Relaxed structures: AgGaO2

In AgGaO2, one Ga atom in 13 was replaced by Fe or Te. All runs used one cell of 52 atoms, in which the atoms and the lattice relaxed.

AgGaO2 (R-3m), relaxed in r2SCAN+rVV10:
{"group": "R-3m", "cell": {"a": 2.971, "c": 18.586}, "sites": [["Ag", "3a", 0, 0, 0], ["Ga", "3b", 0, 0, 0.5], ["O", "6c", 0, 0, 0.1127]]}

Fe substituting for Ga in AgGaO2 (R-3m), 1 in 13, spin-polarized, relaxed in r2SCAN:
{"group": "R-3", "cell": {"a": 10.774, "c": 18.627}, "sites": [["Ag", "3a", 0, 0, 0], ["Ag", "18f", 0.0255, 0.5895, 0.6666], ["Ag", "18f", 0.0514, 0.1802, 0.3331], ["Fe", "3b", 0, 0, 0.5], ["Ga", "18f", 0.0248, 0.5896, 0.1667], ["Ga", "18f", 0.0511, 0.1794, 0.8334], ["O", "6c", 0, 0, 0.1127], ["O", "18f", 0.0255, 0.5896, 0.7795], ["O", "18f", 0.0257, 0.5892, 0.5538], ["O", "18f", 0.0508, 0.1789, 0.2203], ["O", "18f", 0.0523, 0.1828, 0.4457]]}

Fe substituting for Ga in AgGaO2 (R-3m), 1 in 13, spin-polarized, relaxed in PBEsol:
{"group": "R-3", "cell": {"a": 10.775, "c": 18.517}, "sites": [["Ag", "3b", 0, 0, 0.5], ["Ag", "18f", 0.0254, 0.436, 0.1667], ["Ag", "18f", 0.0515, 0.8711, 0.8333], ["Fe", "3a", 0, 0, 0], ["Ga", "18f", 0.0251, 0.4355, 0.6667], ["Ga", "18f", 0.0511, 0.8717, 0.3333], ["O", "6c", 0, 0, 0.3878], ["O", "18f", 0.0254, 0.4359, 0.279], ["O", "18f", 0.0257, 0.4364, 0.0543], ["O", "18f", 0.0509, 0.8719, 0.7208], ["O", "18f", 0.0521, 0.8698, 0.9452]]}

Fe substituting for Ga in AgGaO2 (R-3m), 1 in 13, spin-polarized, relaxed in r2SCAN+rVV10:
{"group": "R-3", "cell": {"a": 10.727, "c": 18.586}, "sites": [["Ag", "3b", 0, 0, 0.5], ["Ag", "18f", 0.0255, 0.436, 0.1666], ["Ag", "18f", 0.0514, 0.8713, 0.8331], ["Fe", "3a", 0, 0, 0], ["Ga", "18f", 0.0249, 0.4352, 0.6667], ["Ga", "18f", 0.0511, 0.8717, 0.3334], ["O", "6c", 0, 0, 0.3875], ["O", "18f", 0.0254, 0.4359, 0.2793], ["O", "18f", 0.0257, 0.4364, 0.054], ["O", "18f", 0.0508, 0.872, 0.7205], ["O", "18f", 0.0523, 0.8695, 0.9455]]}

Fe substituting for Ga in AgGaO2 (R-3m), 1 in 13, spin-polarized, relaxed in HISS:
{"group": "R-3", "cell": {"a": 10.765, "c": 18.467}, "sites": [["Ag", "3a", 0, 0, 0], ["Ag", "18f", 0.0256, 0.5896, 0.6666], ["Ag", "18f", 0.0514, 0.18, 0.3331], ["Fe", "3b", 0, 0, 0.5], ["Ga", "18f", 0.0246, 0.5896, 0.1667], ["Ga", "18f", 0.0511, 0.1794, 0.8335], ["O", "6c", 0, 0, 0.1128], ["O", "18f", 0.0256, 0.5893, 0.5537], ["O", "18f", 0.0257, 0.5897, 0.7796], ["O", "18f", 0.0508, 0.1789, 0.2202], ["O", "18f", 0.0523, 0.1828, 0.4459]]}

Fe substituting for Ga in AgGaO2 (R-3m), 1 in 13, spin-polarized, relaxed in HSE06:
{"group": "R-3", "cell": {"a": 10.823, "c": 18.562}, "sites": [["Ag", "3b", 0, 0, 0.5], ["Ag", "18f", 0.0256, 0.436, 0.1666], ["Ag", "18f", 0.0514, 0.8714, 0.8331], ["Fe", "3a", 0, 0, 0], ["Ga", "18f", 0.0248, 0.4352, 0.6667], ["Ga", "18f", 0.0511, 0.8717, 0.3334], ["O", "6c", 0, 0, 0.3872], ["O", "18f", 0.0256, 0.4359, 0.2796], ["O", "18f", 0.0257, 0.4364, 0.0537], ["O", "18f", 0.0509, 0.8719, 0.7202], ["O", "18f", 0.0522, 0.8697, 0.9459]]}

Te substituting for Ga in AgGaO2 (R-3m), 1 in 13, relaxed in r2SCAN:
{"group": "R-3", "cell": {"a": 10.869, "c": 18.858}, "sites": [["Ag", "3b", 0, 0, 0.5], ["Ag", "18f", 0.0255, 0.4369, 0.1668], ["Ag", "18f", 0.0516, 0.8699, 0.831], ["Ga", "18f", 0.0164, 0.4282, 0.6674], ["Ga", "18f", 0.0499, 0.8712, 0.3346], ["O", "6c", 0, 0, 0.3879], ["O", "18f", 0.0243, 0.4356, 0.28], ["O", "18f", 0.0249, 0.4384, 0.0538], ["O", "18f", 0.0491, 0.8727, 0.7186], ["O", "18f", 0.0561, 0.8615, 0.9442], ["Te", "3a", 0, 0, 0]]}

Te substituting for Ga in AgGaO2 (R-3m), 1 in 13, relaxed in PBEsol:
{"group": "R-3", "cell": {"a": 10.872, "c": 18.735}, "sites": [["Ag", "3b", 0, 0, 0.5], ["Ag", "18f", 0.0254, 0.4369, 0.1669], ["Ag", "18f", 0.0516, 0.8699, 0.8311], ["Ga", "18f", 0.0167, 0.4284, 0.6674], ["Ga", "18f", 0.0498, 0.8712, 0.3346], ["O", "6c", 0, 0, 0.3883], ["O", "18f", 0.024, 0.4355, 0.2795], ["O", "18f", 0.0249, 0.4384, 0.0544], ["O", "18f", 0.0491, 0.8727, 0.7193], ["O", "18f", 0.056, 0.8617, 0.9435], ["Te", "3a", 0, 0, 0]]}

Te substituting for Ga in AgGaO2 (R-3m), 1 in 13, relaxed in r2SCAN+rVV10:
{"group": "R-3", "cell": {"a": 10.821, "c": 18.813}, "sites": [["Ag", "3a", 0, 0, 0], ["Ag", "18f", 0.0255, 0.5886, 0.6668], ["Ag", "18f", 0.0516, 0.1816, 0.3309], ["Ga", "18f", 0.0165, 0.5882, 0.1674], ["Ga", "18f", 0.0498, 0.1787, 0.8346], ["O", "6c", 0, 0, 0.1119], ["O", "18f", 0.0241, 0.5886, 0.7798], ["O", "18f", 0.0248, 0.5864, 0.554], ["O", "18f", 0.049, 0.1763, 0.2188], ["O", "18f", 0.0562, 0.1949, 0.444], ["Te", "3b", 0, 0, 0.5]]}

Te substituting for Ga in AgGaO2 (R-3m), 1 in 13, relaxed in HSE06:
{"group": "R-3", "cell": {"a": 10.922, "c": 18.795}, "sites": [["Ag", "3b", 0, 0, 0.5], ["Ag", "18f", 0.0258, 0.4371, 0.1669], ["Ag", "18f", 0.0516, 0.8699, 0.8311], ["Ga", "18f", 0.0165, 0.4283, 0.6673], ["Ga", "18f", 0.0499, 0.8713, 0.3345], ["O", "6c", 0, 0, 0.3875], ["O", "18f", 0.0244, 0.4357, 0.2802], ["O", "18f", 0.0251, 0.4383, 0.0537], ["O", "18f", 0.0492, 0.8725, 0.7188], ["O", "18f", 0.0556, 0.8624, 0.9445], ["Te", "3a", 0, 0, 0]]}
